Relaxed structures: BeZn4Se3Te2

A uniaxial stress strained BeZn4Se3Te2 along [010]. Positive strain is tensile. Indices refer to the conventional cell of the ordered crystal (Imm2). The atoms and the rest of the lattice relaxed, so that the only stress is the imposed one.

BeZn4Se3Te2 (Imm2), relaxed in r2SCAN+SOC:
{"group": "Imm2", "cell": {"a": 4.065, "b": 4.076, "c": 28.754}, "sites": [["Be", "2a", 0, 0, 0.3907], ["Se", "2b", 0, 0.5, 0.2531], ["Se", "2b", 0, 0.5, 0.6564], ["Se", "2b", 0, 0.5, 0.8503], ["Te", "2b", 0, 0.5, 0.0514], ["Te", "2b", 0, 0.5, 0.4386], ["Zn", "2a", 0, 0, 0.2049], ["Zn", "2a", 0, 0, 0.6079], ["Zn", "2a", 0, 0, 0.8015], ["Zn", "2a", 0, 0, 0.9953]]}

BeZn4Se3Te2 (Imm2), -0.5% uniaxial strain along [010], relaxed in r2SCAN:
{"group": "Imm2", "cell": {"a": 4.055, "b": 4.065, "c": 28.825}, "sites": [["Be", "2b", 0, 0.5, 0.6092], ["Se", "2a", 0, 0, 0.2468], ["Se", "2a", 0, 0, 0.6496], ["Se", "2a", 0, 0, 0.8436], ["Te", "2a", 0, 0, 0.0613], ["Te", "2a", 0, 0, 0.4486], ["Zn", "2b", 0, 0.5, 0.0048], ["Zn", "2b", 0, 0.5, 0.1985], ["Zn", "2b", 0, 0.5, 0.3923], ["Zn", "2b", 0, 0.5, 0.7952]]}

BeZn4Se3Te2 (Imm2), -0.5% uniaxial strain along [010], relaxed in PBEsol:
{"group": "Imm2", "cell": {"a": 4.028, "b": 4.037, "c": 28.627}, "sites": [["Be", "2b", 0, 0.5, 0.6092], ["Se", "2a", 0, 0, 0.2467], ["Se", "2a", 0, 0, 0.6492], ["Se", "2a", 0, 0, 0.8437], ["Te", "2a", 0, 0, 0.0615], ["Te", "2a", 0, 0, 0.4487], ["Zn", "2b", 0, 0.5, 0.005], ["Zn", "2b", 0, 0.5, 0.1983], ["Zn", "2b", 0, 0.5, 0.3924], ["Zn", "2b", 0, 0.5, 0.7952]]}

BeZn4Se3Te2 (Imm2), -0.5% uniaxial strain along [010], relaxed in r2SCAN+SOC:
{"group": "Imm2", "cell": {"a": 4.055, "b": 4.065, "c": 28.831}, "sites": [["Be", "2b", 0, 0.5, 0.6093], ["Se", "2a", 0, 0, 0.2468], ["Se", "2a", 0, 0, 0.6496], ["Se", "2a", 0, 0, 0.8436], ["Te", "2a", 0, 0, 0.0613], ["Te", "2a", 0, 0, 0.4486], ["Zn", "2b", 0, 0.5, 0.0048], ["Zn", "2b", 0, 0.5, 0.1985], ["Zn", "2b", 0, 0.5, 0.3922], ["Zn", "2b", 0, 0.5, 0.7952]]}

BeZn4Se3Te2 (Imm2), -1% uniaxial strain along [010], relaxed in r2SCAN:
{"group": "Imm2", "cell": {"a": 4.035, "b": 4.066, "c": 28.902}, "sites": [["Be", "2b", 0, 0.5, 0.6092], ["Se", "2a", 0, 0, 0.2467], ["Se", "2a", 0, 0, 0.6495], ["Se", "2a", 0, 0, 0.8436], ["Te", "2a", 0, 0, 0.0612], ["Te", "2a", 0, 0, 0.4485], ["Zn", "2b", 0, 0.5, 0.0049], ["Zn", "2b", 0, 0.5, 0.1986], ["Zn", "2b", 0, 0.5, 0.3924], ["Zn", "2b", 0, 0.5, 0.7953]]}

BeZn4Se3Te2 (Imm2), -1% uniaxial strain along [010], relaxed in PBEsol:
{"group": "Imm2", "cell": {"a": 4.008, "b": 4.038, "c": 28.705}, "sites": [["Be", "2b", 0, 0.5, 0.6093], ["Se", "2a", 0, 0, 0.2466], ["Se", "2a", 0, 0, 0.6491], ["Se", "2a", 0, 0, 0.8437], ["Te", "2a", 0, 0, 0.0614], ["Te", "2a", 0, 0, 0.4487], ["Zn", "2b", 0, 0.5, 0.0051], ["Zn", "2b", 0, 0.5, 0.1984], ["Zn", "2b", 0, 0.5, 0.3925], ["Zn", "2b", 0, 0.5, 0.7953]]}

BeZn4Se3Te2 (Imm2), -1% uniaxial strain along [010], relaxed in r2SCAN+SOC:
{"group": "Imm2", "cell": {"a": 4.035, "b": 4.065, "c": 28.908}, "sites": [["Be", "2b", 0, 0.5, 0.6093], ["Se", "2a", 0, 0, 0.2467], ["Se", "2a", 0, 0, 0.6495], ["Se", "2a", 0, 0, 0.8435], ["Te", "2a", 0, 0, 0.0612], ["Te", "2a", 0, 0, 0.4485], ["Zn", "2b", 0, 0.5, 0.0049], ["Zn", "2b", 0, 0.5, 0.1986], ["Zn", "2b", 0, 0.5, 0.3924], ["Zn", "2b", 0, 0.5, 0.7953]]}

BeZn4Se3Te2 (Imm2), -1.5% uniaxial strain along [010], relaxed in r2SCAN:
{"group": "Imm2", "cell": {"a": 4.014, "b": 4.066, "c": 28.978}, "sites": [["Be", "2b", 0, 0.5, 0.6092], ["Se", "2a", 0, 0, 0.2466], ["Se", "2a", 0, 0, 0.6494], ["Se", "2a", 0, 0, 0.8435], ["Te", "2a", 0, 0, 0.0611], ["Te", "2a", 0, 0, 0.4484], ["Zn", "2b", 0, 0.5, 0.005], ["Zn", "2b", 0, 0.5, 0.1987], ["Zn", "2b", 0, 0.5, 0.3925], ["Zn", "2b", 0, 0.5, 0.7954]]}

BeZn4Se3Te2 (Imm2), -1.5% uniaxial strain along [010], relaxed in PBEsol:
{"group": "Imm2", "cell": {"a": 3.987, "b": 4.038, "c": 28.782}, "sites": [["Be", "2a", 0, 0, 0.6093], ["Se", "2b", 0, 0.5, 0.2465], ["Se", "2b", 0, 0.5, 0.649], ["Se", "2b", 0, 0.5, 0.8436], ["Te", "2b", 0, 0.5, 0.0613], ["Te", "2b", 0, 0.5, 0.4486], ["Zn", "2a", 0, 0, 0.0052], ["Zn", "2a", 0, 0, 0.1984], ["Zn", "2a", 0, 0, 0.3926], ["Zn", "2a", 0, 0, 0.7954]]}

BeZn4Se3Te2 (Imm2), -1.5% uniaxial strain along [010], relaxed in r2SCAN+SOC:
{"group": "Imm2", "cell": {"a": 4.015, "b": 4.066, "c": 28.984}, "sites": [["Be", "2b", 0, 0.5, 0.6093], ["Se", "2a", 0, 0, 0.2466], ["Se", "2a", 0, 0, 0.6494], ["Se", "2a", 0, 0, 0.8435], ["Te", "2a", 0, 0, 0.0611], ["Te", "2a", 0, 0, 0.4484], ["Zn", "2b", 0, 0.5, 0.005], ["Zn", "2b", 0, 0.5, 0.1987], ["Zn", "2b", 0, 0.5, 0.3925], ["Zn", "2b", 0, 0.5, 0.7954]]}

BeZn4Se3Te2 (Imm2), -1.5% uniaxial strain along [010], other dimensions held, relaxed in r2SCAN:
{"group": "Imm2", "cell": {"a": 4.014, "b": 4.065, "c": 28.749}, "sites": [["Be", "2b", 0, 0.5, 0.6094], ["Se", "2a", 0, 0, 0.2466], ["Se", "2a", 0, 0, 0.6494], ["Se", "2a", 0, 0, 0.8434], ["Te", "2a", 0, 0, 0.0612], ["Te", "2a", 0, 0, 0.4484], ["Zn", "2b", 0, 0.5, 0.0051], ["Zn", "2b", 0, 0.5, 0.1987], ["Zn", "2b", 0, 0.5, 0.3924], ["Zn", "2b", 0, 0.5, 0.7954]]}

BeZn4Se3Te2 (Imm2), -1.5% uniaxial strain along [010], other dimensions held, relaxed in PBEsol:
{"group": "Imm2", "cell": {"a": 3.987, "b": 4.037, "c": 28.548}, "sites": [["Be", "2a", 0, 0, 0.6094], ["Se", "2b", 0, 0.5, 0.2465], ["Se", "2b", 0, 0.5, 0.649], ["Se", "2b", 0, 0.5, 0.8435], ["Te", "2b", 0, 0.5, 0.0614], ["Te", "2b", 0, 0.5, 0.4486], ["Zn", "2a", 0, 0, 0.0052], ["Zn", "2a", 0, 0, 0.1984], ["Zn", "2a", 0, 0, 0.3926], ["Zn", "2a", 0, 0, 0.7954]]}

BeZn4Se3Te2 (Imm2), -1.5% uniaxial strain along [010], other dimensions held, relaxed in r2SCAN+SOC:
{"group": "Imm2", "cell": {"a": 4.015, "b": 4.065, "c": 28.754}, "sites": [["Be", "2a", 0, 0, 0.6094], ["Se", "2b", 0, 0.5, 0.2466], ["Se", "2b", 0, 0.5, 0.6494], ["Se", "2b", 0, 0.5, 0.8434], ["Te", "2b", 0, 0.5, 0.0612], ["Te", "2b", 0, 0.5, 0.4484], ["Zn", "2a", 0, 0, 0.0051], ["Zn", "2a", 0, 0, 0.1987], ["Zn", "2a", 0, 0, 0.3924], ["Zn", "2a", 0, 0, 0.7954]]}
